Relaxed structures: PbTiO3

In strained PbTiO3, one O atom in 18 (2-fold site) was replaced by N or F. All runs used one cell of 30 atoms, in which the atoms and the lattice normal to the strained plane relaxed.

PbTiO3 (Cmm2), under +1% of biaxial strain in the (110) plane, relaxed in PBE (VASP):
{"group": "Cmm2", "cell": {"a": 5.415, "b": 5.481, "c": 4.802}, "sites": [["O", "2b", 0, 0.5, 0.0393], ["O", "4c", 0.25, 0.25, 0.5135], ["Pb", "2a", 0, 0, 0.8411], ["Ti", "2b", 0, 0.5, 0.4025]]}

N substituting for O (2-fold site) in PbTiO3 (Cmm2), under +1% of biaxial strain in the (110) plane, 1 in 18, spin-polarized, relaxed in PBE (VASP):
30
Lattice="-4.8015 5.481 -0.0185 -4.8015 -5.481 0.0185 0 2.713 8.1002" pbc="T T T"
O -4.573 -2.744 0.011
Pb -0.743 0.032 0.037
O -7.114 1.366 1.347
N -2.421 1.366 1.347
O -7.145 -1.393 1.359
O -2.343 -1.356 1.354
Pb -5.544 -2.782 2.676
Ti -7.633 -0.015 2.711
Ti -2.928 -0.046 2.729
Pb -5.536 2.725 2.697
O -4.573 5.475 2.683
O -4.689 -0.088 2.756
O -2.388 1.348 4.024
O -7.107 4.073 4.043
O -7.136 -1.398 4.079
O -7.102 1.345 4.056
O -4.592 -2.759 5.416
Pb -5.544 -0.029 5.403
Ti -7.646 2.722 5.397
O -4.627 2.722 5.397
Ti -2.882 2.722 5.397
Pb -5.544 5.474 5.391
O -2.335 1.362 6.734
O -7.102 4.099 6.738
O -7.107 1.372 6.751
O -2.388 4.096 6.77
O -4.689 5.532 8.038
Ti -2.831 -0.021 8.101
Pb -5.536 2.72 8.097
Ti -2.928 5.49 8.065

F substituting for O (2-fold site) in PbTiO3 (Cmm2), under +1% of biaxial strain in the (110) plane, 1 in 18, relaxed in PBE (VASP):
30
Lattice="-4.8015 5.481 -0.053 -4.8015 -5.481 0.053 0 2.6623 8.1306" pbc="T T T"
O -4.604 -2.714 0.038
O -7.13 1.357 1.346
F -2.518 1.357 1.346
O -7.09 -1.434 1.374
O -2.288 -1.333 1.372
Ti -7.656 -0.031 2.722
Pb -5.568 2.705 2.696
O -4.604 5.429 2.654
Pb -5.503 -2.689 2.816
O -4.643 -0.152 2.797
Ti -2.883 -0.125 2.813
O -2.335 1.316 4.018
O -7.172 4.034 4.039
O -7.108 -1.417 4.109
O -7.123 1.323 4.077
Pb -5.554 -0.052 5.438
Ti -7.686 2.688 5.412
O -4.607 2.688 5.412
Ti -2.855 2.688 5.412
Pb -5.554 5.429 5.385
O -4.655 -2.793 5.465
O -7.123 4.054 6.746
O -7.172 1.343 6.785
O -2.306 1.313 6.768
O -2.335 4.061 6.805
O -4.643 5.529 8.026
Ti -2.883 5.502 8.011
Pb -0.701 2.585 8.06
Pb -5.568 2.672 8.127
Ti -2.855 -0.073 8.154
